Trigonal KLiBe2P2 from first principles

The starting structure is a calculated one from the Alexandria database (agm004754371).

Method
The geometry is from r2SCAN (VASP, 520 eV cutoff) under symmetry constraints. Single-point runs followed with the hybrid HSE06 (VASP).

Computing times, on virtual CPUs of a shared Intel Xeon server
Method | k-points | One run
r2SCAN (VASP) | 8×8×3 | not given
rSCAN (GPAW) | 8×8×3 | 58 s on 2 CPUs
MS0 (VASP) | 8×8×3 | not given
HSE06 (VASP) | 5×5×2 | not given
HSE12s (VASP) | 5×5×2 | not given
One run is the wall time to compute the 6-atom cell from scratch, at fixed geometry with those k-points, plus any analysis of its bands, orbitals and charges, which differs between methods.

The formation energy's elemental references include orthorhombic P. A mobility here is the drift mobility that phonons alone allow, with no impurities, defects or alloy disorder; a Hall mobility can be 0.6 to 2 times that. It is from the Boltzmann equation at the r2SCAN geometry, with bands fitted to a separate HSE06 run and spin–orbit coupling added. The phonons and couplings are PBEsol's, as the program for them takes no meta-GGA. The phonons are adjusted to match the speeds of sound and zone-centre vibrations of r2SCAN (VASP), and PBEsol's permittivity is lowered by a rule tuned to measured ones. In tests with r2SCAN the mobility was 0.7 to 1.2 times the highest measured one for the purest crystals (Si, Ge, GaAs and InP). Across 33 crystals this ratio was typically 1.3, as it was with PBEsol, and between 0.8 and 5 in four cases out of five. A change of under about 10% can be numerical.

Structure
{"space_group": "P-3m1 (No. 164)", "abc_angstrom": [3.682, 3.682, 8.764], "angles": [90, 90, 120], "sites": [["Li", "1b", 0, 0, 0.5], ["Be", "2d", 0.3333, 0.6667, 0.3031], ["P", "2d", 0.6667, 0.3333, 0.2931], ["K", "1a", 0, 0, 0]]}

Properties
Band gap (eV): r2SCAN gives 1.71, HSE06 gives 2.13
Formation energy (eV/atom): r2SCAN gives −0.606
Volume per atom (Å³): r2SCAN gives 17.15
Electron mobility at 300 K (mean over directions), in cm²/(V s): r2SCAN gives 37.8

In r2SCAN the gap is indirect; the valence edge is mainly P p and Be p; the conduction edge is mainly Be p and K d. The machine-learned potential PET-OMAD-S+D3(BJ) disagrees on the volume per atom, giving 15.72 Å³.

Stability
At 0 K, r2SCAN finds no imaginary vibration at the zone centre.